Relaxed structures: Ba2Au4Zn3Ga

One point defect at a time was put into Ba2Au4Zn3Ga: Zn vacancy (4-fold site); Au-on-Zn antisite (5-fold site). The perfect cell has 30 atoms. Its lattice was held, and the atoms relaxed.

A neutral Zn vacancy (4-fold site) in Ba2Au4Zn3Ga (P-4m2), 30-atom cell, relaxed in r2SCAN:
{"group": "C222", "cell": {"a": 6.713, "b": 20.14, "c": 10.076}, "sites": [["Au", "2a", 0, 0, 0], ["Au", "2b", 0, 0.5, 0], ["Au", "4g", 0, 0.1641, 0], ["Au", "4g", 0, 0.3351, 0], ["Au", "4k", 0.25, 0.25, 0.6247], ["Au", "8l", 0.242, 0.0861, 0.3816], ["Ba", "4k", 0.25, 0.25, 0.2413], ["Ba", "8l", 0.2416, 0.419, 0.7475], ["Ga", "2d", 0, 0, 0.5], ["Ga", "4h", 0, 0.3324, 0.5], ["Zn", "4h", 0, 0.1708, 0.5], ["Zn", "4k", 0.25, 0.25, 0.8849], ["Zn", "8l", 0.2485, 0.0822, 0.1195]]}

A neutral Zn vacancy (4-fold site) in Ba2Au4Zn3Ga (P-4m2), 30-atom cell, relaxed in PBEsol:
{"group": "C222", "cell": {"a": 6.611, "b": 19.834, "c": 10.061}, "sites": [["Au", "2a", 0, 0, 0], ["Au", "2b", 0, 0.5, 0], ["Au", "4g", 0, 0.1635, 0], ["Au", "4g", 0, 0.3358, 0], ["Au", "4k", 0.25, 0.25, 0.627], ["Au", "8l", 0.2447, 0.0854, 0.3817], ["Ba", "4k", 0.25, 0.25, 0.2412], ["Ba", "8l", 0.2426, 0.4187, 0.7478], ["Ga", "2d", 0, 0, 0.5], ["Ga", "4h", 0, 0.3322, 0.5], ["Zn", "4h", 0, 0.1704, 0.5], ["Zn", "4k", 0.25, 0.25, 0.8854], ["Zn", "8l", 0.2489, 0.0819, 0.1222]]}

A neutral Au-on-Zn antisite (5-fold site) in Ba2Au4Zn3Ga (P-4m2), 30-atom cell, relaxed in r2SCAN:
30
Lattice="4.747 -4.747 0 0 0 -10.076 9.4941 4.747 0" pbc="T T T"
Au 7.306 -2.381 -9.999
Au 4.738 0.182 -10.004
Au 11.683 2.381 -9.999
Au 9.503 4.565 -10.004
Zn 7.11 -0.007 -8.858
Zn 11.878 0.007 -8.858
Zn 2.374 0 -8.838
Ba 4.747 -2.374 -7.676
Ba 9.534 -2.329 -7.576
Ba 9.454 2.329 -7.576
Au 2.374 0 -6.24
Au 7.128 0.01 -6.215
Au 11.86 -0.01 -6.215
Zn 7.164 -2.382 -5.078
Ga 4.738 0.039 -5.085
Zn 11.824 2.382 -5.078
Ga 9.503 4.708 -5.085
Ga 9.494 0 -4.993
Zn 7.121 2.374 -4.992
Au 4.747 -2.374 -4.055
Au 4.754 2.376 -3.849
Au 9.487 2.371 -3.849
Ba 7.035 -0.09 -2.446
Ba 2.374 0 -2.431
Ba 11.953 0.09 -2.446
Zn 9.572 -2.3 -1.273
Zn 9.416 2.3 -1.273
Au 4.747 -2.374 -1.223
Au 9.494 0 -0.002
Au 7.121 2.374 -0.004

A neutral Au-on-Zn antisite (5-fold site) in Ba2Au4Zn3Ga (P-4m2), 30-atom cell, relaxed in PBEsol:
30
Lattice="4.6748 -4.6748 0 0 0 -10.0612 9.3497 4.6748 0" pbc="T T T"
Au 9.35 0 -10.055
Au 7.012 2.337 -10.053
Au 7.198 -2.338 -10
Au 4.674 0.184 -10.004
Au 11.501 2.338 -10
Au 9.351 4.491 -10.004
Zn 2.337 0 -8.834
Zn 7.005 -0.005 -8.832
Zn 11.695 0.005 -8.832
Ba 4.675 -2.337 -7.666
Ba 9.383 -2.3 -7.561
Ba 9.316 2.3 -7.561
Au 2.337 0 -6.259
Au 7.015 0.004 -6.222
Au 11.684 -0.004 -6.222
Zn 7.041 -2.35 -5.066
Ga 4.662 0.025 -5.07
Zn 11.659 2.35 -5.066
Ga 9.363 4.65 -5.07
Ga 9.35 0 -4.996
Zn 7.012 2.337 -4.995
Au 4.675 -2.337 -3.977
Au 4.678 2.339 -3.839
Au 9.346 2.336 -3.839
Ba 6.931 -0.084 -2.444
Ba 2.337 0 -2.423
Ba 11.769 0.084 -2.444
Zn 9.431 -2.258 -1.29
Zn 9.268 2.258 -1.29
Au 4.675 -2.337 -1.191
